Relaxed structures: CsTcCl6

In CsTcCl6, one Cs atom in 4 was replaced by K, Rb or Ba. All runs used one cell of 32 atoms, in which the atoms and the lattice relaxed.

CsTcCl6 (R-3m), relaxed in r2SCAN (our DFT code):
{"group": "R-3m", "cell": {"a": 6.713, "c": 18.406}, "sites": [["Cl", "18h", 0.008, 0.504, 0.0946], ["Cs", "3a", 0, 0, 0], ["Tc", "3b", 0, 0, 0.5]]}

CsTcCl6 (R-3m), relaxed in optPBE-vdW (VASP):
{"group": "R-3m", "cell": {"a": 6.723, "c": 18.283}, "sites": [["Cl", "18h", 0.0053, 0.5027, 0.0937], ["Cs", "3a", 0, 0, 0], ["Tc", "3b", 0, 0, 0.5]]}

CsTcCl6 (R-3m), relaxed in BLYP (VASP):
{"group": "R-3m", "cell": {"a": 7.003, "c": 19.449}, "sites": [["Cl", "18h", 0.0161, 0.5081, 0.097], ["Cs", "3a", 0, 0, 0], ["Tc", "3b", 0, 0, 0.5]]}

CsTcCl6 (R-3m), relaxed in r2SCAN+D3(BJ) (our DFT code):
{"group": "R-3m", "cell": {"a": 6.631, "c": 18.149}, "sites": [["Cl", "18h", 0.0044, 0.5022, 0.0938], ["Cs", "3a", 0, 0, 0], ["Tc", "3b", 0, 0, 0.5]]}

CsTcCl6 (R-3m), relaxed in optB88-vdW (SIESTA):
{"group": "R-3m", "cell": {"a": 6.645, "c": 17.874}, "sites": [["Cl", "18h", 0.0001, 0.5, 0.0921], ["Cs", "3a", 0, 0, 0], ["Tc", "3b", 0, 0, 0.5]]}

K substituting for Cs in CsTcCl6 (R-3m), 1 in 4, relaxed in r2SCAN (our DFT code):
{"group": "R-3m", "cell": {"a": 13.374, "c": 18.338}, "sites": [["Cl", "18h", 0.0816, 0.1632, 0.5723], ["Cl", "18h", 0.0856, 0.1713, 0.7599], ["Cl", "36i", 0.0031, 0.25, 0.9054], ["Cs", "9e", 0, 0.5, 0], ["K", "3a", 0, 0, 0], ["Tc", "3b", 0, 0, 0.5], ["Tc", "9d", 0, 0.5, 0.5]]}

K substituting for Cs in CsTcCl6 (R-3m), 1 in 4, relaxed in PBEsol (our DFT code):
{"group": "R-3m", "cell": {"a": 13.151, "c": 18.076}, "sites": [["Cl", "18h", 0.0825, 0.1651, 0.5729], ["Cl", "18h", 0.0846, 0.1691, 0.7595], ["Cl", "36i", 0.0014, 0.2494, 0.9061], ["Cs", "9e", 0, 0.5, 0], ["K", "3a", 0, 0, 0], ["Tc", "3b", 0, 0, 0.5], ["Tc", "9d", 0, 0.5, 0.5]]}

K substituting for Cs in CsTcCl6 (R-3m), 1 in 4, relaxed in optPBE-vdW (VASP):
{"group": "R-3m", "cell": {"a": 13.387, "c": 18.231}, "sites": [["Cl", "18h", 0.0823, 0.1647, 0.573], ["Cl", "18h", 0.085, 0.1699, 0.7591], ["Cl", "36i", 0.0018, 0.2489, 0.9062], ["Cs", "9e", 0, 0.5, 0], ["K", "3a", 0, 0, 0], ["Tc", "3b", 0, 0, 0.5], ["Tc", "9d", 0, 0.5, 0.5]]}

K substituting for Cs in CsTcCl6 (R-3m), 1 in 4, relaxed in r2SCAN+D3(BJ) (our DFT code):
{"group": "R-3m", "cell": {"a": 13.203, "c": 18.116}, "sites": [["Cl", "18h", 0.0826, 0.1652, 0.5729], ["Cl", "18h", 0.0846, 0.1692, 0.7594], ["Cl", "36i", 0.0013, 0.2491, 0.9062], ["Cs", "9e", 0, 0.5, 0], ["K", "3a", 0, 0, 0], ["Tc", "3b", 0, 0, 0.5], ["Tc", "9d", 0, 0.5, 0.5]]}

K substituting for Cs in CsTcCl6 (R-3m), 1 in 4, relaxed in optB88-vdW (SIESTA):
{"group": "R-3m", "cell": {"a": 13.244, "c": 17.846}, "sites": [["Cl", "18h", 0.0836, 0.1672, 0.7577], ["Cl", "18h", 0.0836, 0.1672, 0.5745], ["Cl", "36i", 0.0006, 0.2485, 0.0921], ["Cs", "9e", 0, 0.5, 0], ["K", "3a", 0, 0, 0], ["Tc", "3b", 0, 0, 0.5], ["Tc", "9d", 0, 0.5, 0.5]]}

Rb substituting for Cs in CsTcCl6 (R-3m), 1 in 4, relaxed in r2SCAN (our DFT code):
{"group": "R-3m", "cell": {"a": 13.391, "c": 18.358}, "sites": [["Cl", "18h", 0.0815, 0.163, 0.5722], ["Cl", "18h", 0.0855, 0.1711, 0.7603], ["Cl", "36i", 0.0034, 0.2507, 0.9054], ["Cs", "9e", 0, 0.5, 0], ["Rb", "3a", 0, 0, 0], ["Tc", "3b", 0, 0, 0.5], ["Tc", "9d", 0, 0.5, 0.5]]}

Rb substituting for Cs in CsTcCl6 (R-3m), 1 in 4, relaxed in PBEsol (our DFT code):
{"group": "R-3m", "cell": {"a": 13.166, "c": 18.1}, "sites": [["Cl", "18h", 0.0825, 0.1649, 0.5729], ["Cl", "18h", 0.0845, 0.169, 0.7599], ["Cl", "36i", 0.0016, 0.25, 0.9061], ["Cs", "9e", 0, 0.5, 0], ["Rb", "3a", 0, 0, 0], ["Tc", "3b", 0, 0, 0.5], ["Tc", "9d", 0, 0.5, 0.5]]}

Rb substituting for Cs in CsTcCl6 (R-3m), 1 in 4, relaxed in optPBE-vdW (VASP):
{"group": "R-3m", "cell": {"a": 13.407, "c": 18.249}, "sites": [["Cl", "18h", 0.0822, 0.1645, 0.573], ["Cl", "18h", 0.0849, 0.1697, 0.7595], ["Cl", "36i", 0.002, 0.2497, 0.9062], ["Cs", "9e", 0, 0.5, 0], ["Rb", "3a", 0, 0, 0], ["Tc", "3b", 0, 0, 0.5], ["Tc", "9d", 0, 0.5, 0.5]]}

Rb substituting for Cs in CsTcCl6 (R-3m), 1 in 4, relaxed in r2SCAN+D3(BJ) (our DFT code):
{"group": "R-3m", "cell": {"a": 13.23, "c": 18.108}, "sites": [["Cl", "18h", 0.0824, 0.1649, 0.573], ["Cl", "18h", 0.0846, 0.1692, 0.7597], ["Cl", "36i", 0.0016, 0.2498, 0.9063], ["Cs", "9e", 0, 0.5, 0], ["Rb", "3a", 0, 0, 0], ["Tc", "3b", 0, 0, 0.5], ["Tc", "9d", 0, 0.5, 0.5]]}

Rb substituting for Cs in CsTcCl6 (R-3m), 1 in 4, relaxed in optB88-vdW (SIESTA):
{"group": "R-3m", "cell": {"a": 13.26, "c": 17.852}, "sites": [["Cl", "18h", 0.0834, 0.1669, 0.7582], ["Cl", "18h", 0.0835, 0.167, 0.5746], ["Cl", "36i", 0.0003, 0.2492, 0.092], ["Cs", "9e", 0, 0.5, 0], ["Rb", "3a", 0, 0, 0], ["Tc", "3b", 0, 0, 0.5], ["Tc", "9d", 0, 0.5, 0.5]]}

Ba substituting for Cs in CsTcCl6 (R-3m), 1 in 4, relaxed in r2SCAN (our DFT code):
{"group": "R-3m", "cell": {"a": 13.273, "c": 18.193}, "sites": [["Ba", "3a", 0, 0, 0], ["Cl", "18h", 0.0822, 0.1644, 0.5727], ["Cl", "18h", 0.086, 0.1719, 0.7582], ["Cl", "36i", 0.0009, 0.2452, 0.9064], ["Cs", "9e", 0, 0.5, 0], ["Tc", "3b", 0, 0, 0.5], ["Tc", "9d", 0, 0.5, 0.5]]}

Ba substituting for Cs in CsTcCl6 (R-3m), 1 in 4, relaxed in PBEsol (our DFT code):
{"group": "R-3m", "cell": {"a": 13.054, "c": 17.913}, "sites": [["Ba", "3a", 0, 0, 0], ["Cl", "18h", 0.0831, 0.1663, 0.5735], ["Cl", "18h", 0.0849, 0.1699, 0.7575], ["Cl", "36i", 0.0007, 0.2448, 0.0929], ["Cs", "9e", 0, 0.5, 0], ["Tc", "3b", 0, 0, 0.5], ["Tc", "9d", 0, 0.5, 0.5]]}

Ba substituting for Cs in CsTcCl6 (R-3m), 1 in 4, relaxed in optPBE-vdW (VASP):
{"group": "R-3m", "cell": {"a": 13.308, "c": 18.143}, "sites": [["Ba", "3a", 0, 0, 0], ["Cl", "18h", 0.0828, 0.1656, 0.5732], ["Cl", "18h", 0.0852, 0.1704, 0.7578], ["Cl", "36i", 0, 0.2448, 0.0929], ["Cs", "9e", 0, 0.5, 0], ["Tc", "3b", 0, 0, 0.5], ["Tc", "9d", 0, 0.5, 0.5]]}

Ba substituting for Cs in CsTcCl6 (R-3m), 1 in 4, relaxed in BLYP (VASP):
{"group": "R-3m", "cell": {"a": 13.745, "c": 18.974}, "sites": [["Ba", "3a", 0, 0, 0], ["Cl", "18h", 0.0807, 0.1615, 0.5712], ["Cl", "18h", 0.0883, 0.1765, 0.7583], ["Cl", "36i", 0.0029, 0.2446, 0.9041], ["Cs", "9e", 0, 0.5, 0], ["Tc", "3b", 0, 0, 0.5], ["Tc", "9d", 0, 0.5, 0.5]]}

Ba substituting for Cs in CsTcCl6 (R-3m), 1 in 4, relaxed in r2SCAN+D3(BJ) (our DFT code):
{"group": "R-3m", "cell": {"a": 13.142, "c": 17.994}, "sites": [["Ba", "3a", 0, 0, 0], ["Cl", "18h", 0.0829, 0.1659, 0.5733], ["Cl", "18h", 0.085, 0.1699, 0.7579], ["Cl", "36i", 0.0003, 0.2453, 0.0929], ["Cs", "9e", 0, 0.5, 0], ["Tc", "3b", 0, 0, 0.5], ["Tc", "9d", 0, 0.5, 0.5]]}

Ba substituting for Cs in CsTcCl6 (R-3m), 1 in 4, relaxed in optB88-vdW (SIESTA):
{"group": "R-3m", "cell": {"a": 13.18, "c": 17.817}, "sites": [["Ba", "3a", 0, 0, 0], ["Cl", "18h", 0.0838, 0.1675, 0.7569], ["Cl", "18h", 0.0839, 0.1679, 0.5746], ["Cl", "36i", 0.002, 0.2462, 0.0914], ["Cs", "9e", 0, 0.5, 0], ["Tc", "3b", 0, 0, 0.5], ["Tc", "9d", 0, 0.5, 0.5]]}
